Relaxed structures: In5GaSb6

In In5GaSb6, one In atom in 20 (site 1 of 3) was replaced by Cd, Sn or Pb. All runs used one cell of 48 atoms, in which the atoms and the lattice relaxed.

Cd substituting for In (site 1 of 3) in In5GaSb6 (Pmm2), 1 in 20, relaxed in r2SCAN:
48
Lattice="-9.1296 -0.0005 -6.4832 9.1296 -0.0005 -6.4832 0 -13.7784 -0.0012" pbc="T T T"
Ga 0 -0.005 -12.939
Sb 0 -11.61 -11.384
Sb 0 -6.889 -11.382
Sb 0 -2.172 -11.378
In -2.284 -11.574 -9.71
In 2.284 -11.574 -9.71
In -2.303 -6.863 -9.737
In 2.303 -6.863 -9.737
In -2.302 -2.236 -9.713
In 2.302 -2.236 -9.713
Sb -2.27 -9.211 -8.153
Sb 2.27 -9.211 -8.153
Sb -2.246 -4.561 -8.138
Sb 2.246 -4.561 -8.138
Sb -6.84 -0.002 -7.918
Sb -2.274 -0.01 -7.933
Sb 2.274 -0.01 -7.933
Sb 6.84 -0.002 -7.918
In -4.546 -9.245 -6.485
In 0 -9.223 -6.462
In 4.546 -9.245 -6.485
In -4.544 -4.536 -6.519
Cd 0 -4.523 -6.463
In 4.544 -4.536 -6.519
Ga -4.551 -0.001 -6.458
Ga 4.551 -0.001 -6.458
Ga 0 -0.01 -6.433
Sb -4.559 -11.609 -4.897
Sb 0 -11.601 -4.907
Sb 4.559 -11.609 -4.897
Sb -4.546 -6.885 -4.915
Sb 0 -6.865 -4.926
Sb 4.546 -6.885 -4.915
Sb -4.55 -2.178 -4.914
Sb 0 -2.185 -4.918
Sb 4.55 -2.178 -4.914
In -2.253 -6.904 -3.257
In 2.253 -6.904 -3.257
In -2.275 -11.574 -3.224
In 2.275 -11.574 -3.224
In -2.257 -2.195 -3.237
In 2.257 -2.195 -3.237
Sb -2.278 -4.56 -1.672
Sb 2.278 -4.56 -1.672
Sb -2.292 -9.224 -1.648
Sb 2.292 -9.224 -1.648
In 0 -9.242 0
In 0 -4.532 0

Cd substituting for In (site 1 of 3) in In5GaSb6 (Pmm2), 1 in 20, relaxed in PBEsol:
48
Lattice="-9.0662 -0.0005 -6.459 9.0662 -0.0005 -6.459 0 -13.7268 -0.001" pbc="T T T"
In 0 -9.206 -12.911
In 0 -4.517 -12.914
Ga 0 -0.008 -12.893
Sb 0 -11.565 -11.348
Sb 0 -6.863 -11.338
Sb 0 -2.166 -11.337
In -2.268 -11.529 -9.668
In 2.268 -11.529 -9.668
In -2.289 -6.835 -9.697
In 2.289 -6.835 -9.697
In -2.287 -2.231 -9.673
In 2.287 -2.231 -9.673
Sb -2.253 -9.175 -8.126
Sb 2.253 -9.175 -8.126
Sb -2.222 -4.543 -8.101
Sb 2.222 -4.543 -8.101
Sb -6.792 -0.003 -7.894
Sb -2.257 -0.012 -7.91
Sb 2.257 -0.012 -7.91
Sb 6.792 -0.003 -7.894
In -4.513 -9.209 -6.453
In 4.513 -9.209 -6.453
In -4.513 -4.518 -6.494
In 4.513 -4.518 -6.494
In 0 -9.187 -6.43
Cd 0 -4.507 -6.437
Ga -4.518 -0.003 -6.435
Ga 0 -0.014 -6.411
Ga 4.518 -0.003 -6.435
Sb -4.526 -11.565 -4.885
Sb 0 -11.558 -4.894
Sb 4.526 -11.565 -4.885
Sb -4.514 -6.856 -4.898
Sb 4.514 -6.856 -4.898
Sb 0 -6.83 -4.916
Sb -4.518 -2.173 -4.898
Sb 0 -2.188 -4.909
Sb 4.518 -2.173 -4.898
In -2.259 -11.529 -3.205
In 2.259 -11.529 -3.205
In -2.236 -6.876 -3.243
In 2.236 -6.876 -3.243
In -2.241 -2.19 -3.223
In 2.241 -2.19 -3.223
Sb -2.262 -4.542 -1.668
Sb 2.262 -4.542 -1.668
Sb -2.277 -9.187 -1.645
Sb 2.277 -9.187 -1.645

Sn substituting for In (site 1 of 3) in In5GaSb6 (Pmm2), 1 in 20, relaxed in r2SCAN:
48
Lattice="-9.1717 -0.0005 -6.4917 9.1717 -0.0005 -6.4917 0 -13.8438 -0.001" pbc="T T T"
Ga 0 -13.835 -12.968
Sb 0 -11.663 -11.405
Sb 0 -6.926 -11.415
Sb 0 -2.177 -11.417
In -2.292 -11.629 -9.734
In 2.292 -11.629 -9.734
In -2.27 -6.95 -9.747
In 2.27 -6.95 -9.747
In -2.272 -2.189 -9.728
In 2.272 -2.189 -9.728
Sb -2.307 -4.579 -8.162
Sb 2.307 -4.579 -8.162
Sb -2.303 -9.275 -8.149
Sb 2.303 -9.275 -8.149
Sb -6.886 -13.841 -7.95
Sb 6.886 -13.841 -7.95
Sb -2.301 -13.836 -7.937
Sb 2.301 -13.836 -7.937
Ga -4.6 -13.841 -6.472
Ga 0 -13.829 -6.499
Ga 4.6 -13.841 -6.472
In -4.604 -9.289 -6.499
In 0 -9.316 -6.519
In 4.604 -9.289 -6.499
In -4.595 -4.555 -6.46
Sn 0 -4.559 -6.485
In 4.595 -4.555 -6.46
Sb -4.593 -11.662 -4.917
Sb 0 -11.673 -4.907
Sb 4.593 -11.662 -4.917
Sb -4.602 -6.927 -4.902
Sb 0 -6.948 -4.894
Sb 4.602 -6.927 -4.902
Sb -4.599 -2.175 -4.905
Sb 0 -2.157 -4.896
Sb 4.599 -2.175 -4.905
In -2.3 -11.628 -3.245
In 2.3 -11.628 -3.245
In -2.319 -6.912 -3.248
In 2.319 -6.912 -3.248
In -2.318 -2.223 -3.226
In 2.318 -2.223 -3.226
Sb -2.283 -9.265 -1.677
Sb 2.283 -9.265 -1.677
Sb -2.303 -4.578 -1.657
Sb 2.303 -4.578 -1.657
In 0 -9.297 -0.01
In 0 -4.555 -0.006

Sn substituting for In (site 1 of 3) in In5GaSb6 (Pmm2), 1 in 20, relaxed in PBEsol:
48
Lattice="-9.1234 -0.0003 -6.4503 9.1234 -0.0003 -6.4503 0 -13.7743 -0.0005" pbc="T T T"
Ga 0 -13.764 -12.887
Sb 0 -11.603 -11.329
Sb 0 -6.891 -11.345
Sb 0 -2.168 -11.346
In -2.281 -11.57 -9.671
In 2.281 -11.57 -9.671
In -2.255 -6.915 -9.682
In 2.255 -6.915 -9.682
In -2.258 -2.177 -9.665
In 2.258 -2.177 -9.665
Sb -2.293 -9.23 -8.095
Sb 2.293 -9.23 -8.095
Sb -2.3 -4.555 -8.112
Sb 2.3 -4.555 -8.112
Sb -6.851 -13.772 -7.901
Sb -2.291 -13.766 -7.885
Sb 2.291 -13.766 -7.885
Sb 6.851 -13.772 -7.901
Ga 0 -13.759 -6.46
In 0 -9.27 -6.477
In -4.583 -9.241 -6.456
In 4.583 -9.241 -6.456
Ga -4.578 -13.772 -6.432
Ga 4.578 -13.772 -6.432
In -4.57 -4.533 -6.415
Sn 0 -4.537 -6.445
In 4.57 -4.533 -6.415
Sb -4.57 -11.601 -4.887
Sb 0 -11.612 -4.873
Sb 4.57 -11.601 -4.887
Sb -4.58 -6.893 -4.869
Sb 0 -6.916 -4.861
Sb 4.58 -6.893 -4.869
Sb -4.576 -2.165 -4.872
Sb 4.576 -2.165 -4.872
Sb 0 -2.146 -4.864
In -2.29 -11.57 -3.226
In 2.29 -11.57 -3.226
In -2.307 -6.876 -3.227
In 2.307 -6.876 -3.227
In -2.305 -2.213 -3.207
In 2.305 -2.213 -3.207
Sb -2.269 -9.219 -1.668
Sb 2.269 -9.219 -1.668
Sb -2.292 -4.554 -1.646
Sb 2.292 -4.554 -1.646
In 0 -9.251 -0.008
In 0 -4.532 -0.006

Pb substituting for In (site 1 of 3) in In5GaSb6 (Pmm2), 1 in 20, relaxed in r2SCAN:
48
Lattice="-9.1877 -0.001 -6.4963 9.1877 -0.001 -6.4963 0 -13.847 -0.0021" pbc="T T T"
Ga 0 -13.844 -12.973
Sb 0 -11.666 -11.414
Sb 0 -6.926 -11.418
Sb 0 -2.182 -11.418
In -2.299 -6.952 -9.781
In 2.299 -6.952 -9.781
In -2.296 -2.19 -9.754
In 2.296 -2.19 -9.754
In -2.296 -11.631 -9.746
In 2.296 -11.631 -9.746
Sb -2.3 -9.275 -8.167
Sb 2.3 -9.275 -8.167
Sb -2.367 -4.583 -8.224
Sb 2.367 -4.583 -8.224
Sb -2.298 -13.841 -7.95
Sb 2.298 -13.841 -7.95
Sb -6.885 -13.839 -7.935
Sb 6.885 -13.839 -7.935
Ga -4.588 -13.836 -6.473
Ga 0 -13.812 -6.496
Ga 4.588 -13.836 -6.473
In -4.587 -9.305 -6.501
In 0 -9.332 -6.526
In 4.587 -9.305 -6.501
In -4.61 -4.558 -6.494
Pb 0 -4.559 -6.466
In 4.61 -4.558 -6.494
Sb -4.586 -11.667 -4.904
Sb 0 -11.668 -4.905
Sb 4.586 -11.667 -4.904
Sb -4.587 -6.932 -4.924
Sb 4.587 -6.932 -4.924
Sb -4.59 -2.175 -4.923
Sb 4.59 -2.175 -4.923
Sb 0 -7.045 -4.847
Sb 0 -2.062 -4.843
In -2.296 -11.631 -3.234
In 2.296 -11.631 -3.234
In -2.321 -6.936 -3.239
In 2.321 -6.936 -3.239
In -2.323 -2.203 -3.217
In 2.323 -2.203 -3.217
Sb -2.303 -9.277 -1.652
Sb 2.303 -9.277 -1.652
Sb -2.292 -4.58 -1.668
Sb 2.292 -4.58 -1.668
In 0 -9.293 -0.008
In 0 -4.556 -0.009

Pb substituting for In (site 1 of 3) in In5GaSb6 (Pmm2), 1 in 20, relaxed in PBEsol:
48
Lattice="-9.1381 -0.0009 -6.4545 9.1381 -0.0009 -6.4545 0 -13.7787 -0.0019" pbc="T T T"
Ga 0 -13.774 -12.893
Sb 0 -11.607 -11.34
Sb 0 -6.893 -11.346
Sb 0 -2.171 -11.346
In -2.283 -11.574 -9.683
In 2.283 -11.574 -9.683
In -2.282 -6.92 -9.713
In 2.282 -6.92 -9.713
In -2.281 -2.178 -9.69
In 2.281 -2.178 -9.69
Sb -2.353 -4.559 -8.17
Sb 2.353 -4.559 -8.17
Sb -2.29 -9.232 -8.111
Sb 2.29 -9.232 -8.111
Sb -6.849 -13.771 -7.887
Sb -2.288 -13.772 -7.899
Sb 2.288 -13.772 -7.899
Sb 6.849 -13.771 -7.887
Ga 0 -13.745 -6.461
In -4.567 -9.257 -6.457
In 0 -9.287 -6.483
In 4.567 -9.257 -6.457
Ga -4.567 -13.768 -6.434
Ga 4.567 -13.768 -6.434
In -4.584 -4.535 -6.447
Pb 0 -4.537 -6.426
In 4.584 -4.535 -6.447
Sb -4.563 -11.608 -4.873
Sb 0 -11.612 -4.872
Sb 4.563 -11.608 -4.873
Sb -4.566 -6.898 -4.89
Sb 4.566 -6.898 -4.89
Sb -4.567 -2.166 -4.889
Sb 4.567 -2.166 -4.889
Sb 0 -7.005 -4.818
Sb 0 -2.058 -4.817
In -2.285 -11.574 -3.215
In 2.285 -11.574 -3.215
In -2.31 -6.898 -3.218
In 2.31 -6.898 -3.218
In -2.311 -2.195 -3.197
In 2.311 -2.195 -3.197
Sb -2.281 -4.556 -1.655
Sb 2.281 -4.556 -1.655
Sb -2.288 -9.231 -1.645
Sb 2.288 -9.231 -1.645
In 0 -9.247 -0.008
In 0 -4.534 -0.006
